Relaxed structures: Ti3Te4

Films of Ti3Te4 with (001) faces were cut to different thicknesses. Each has the bulk's composition, and bare surfaces. The in-plane lattice was held at the bulk's, and all atoms relaxed.

Ti3Te4 (C2/m), relaxed in PBE (VASP):
{"group": "C2/m", "cell": {"a": 14.403, "b": 3.811, "c": 7.079, "beta": 119.2}, "sites": [["Te", "4i", 0.1067, 0, 0.4485], ["Te", "4i", 0.1348, 0.5, 0.9588], ["Ti", "2a", 0, 0, 0], ["Ti", "4i", 0.2471, 0, 0.2959]]}

The (001) surface of Ti3Te4 (C2/m), 6.2 Å film, relaxed in PBE (VASP):
7
Lattice="3.8104 0 0 -1.9052 7.2024 0 0 0 18.5559" pbc="T T F"
Te 1.905 2.762 6.639
Te 0 5.53 8.204
Ti 1.905 1.01 8.522
Ti 1.905 3.718 9.278
Ti 1.905 6.427 10.034
Te 0 1.906 10.352
Te 1.905 4.674 11.917

The (001) surface of Ti3Te4 (C2/m), 12.4 Å film, relaxed in PBE (VASP):
14
Lattice="3.8104 0 0 -1.9052 7.2024 0 0 0 24.7434" pbc="T T F"
Te 1.905 2.897 6.674
Ti 1.905 1.056 8.47
Te 0 5.591 8.638
Ti 1.905 3.72 9.356
Te 0 1.914 10.182
Ti 1.905 6.475 10.572
Te 1.905 4.119 12.148
Te 0 7.036 12.595
Ti 0 4.679 14.172
Te 0 2.038 14.561
Ti 1.905 0.233 15.387
Te 1.905 5.564 16.106
Ti 1.905 2.896 16.273
Te 1.905 1.056 18.07

The (001) surface of Ti3Te4 (C2/m), 18.6 Å film, relaxed in PBE (VASP):
21
Lattice="3.8104 0 0 -1.9052 7.2024 0 0 0 30.931" pbc="T T F"
Te 1.905 3.012 6.529
Ti 1.905 1.018 8.146
Te 0 5.553 8.856
Ti 1.905 3.567 9.252
Te 0 1.666 9.906
Ti 1.905 6.267 10.975
Te 1.905 3.767 12.078
Te 1.905 0.222 12.673
Ti 0 4.929 13.67
Te 0 2.308 15.184
Ti 1.905 0.234 15.465
Te 1.905 5.363 15.747
Ti 1.905 2.741 17.261
Te 1.905 0.247 18.258
Te 0 3.904 18.853
Ti 0 1.403 19.956
Te 1.905 6.005 21.025
Ti 0 4.103 21.679
Te 1.905 2.117 22.075
Ti 0 6.653 22.785
Te 0 4.659 24.402
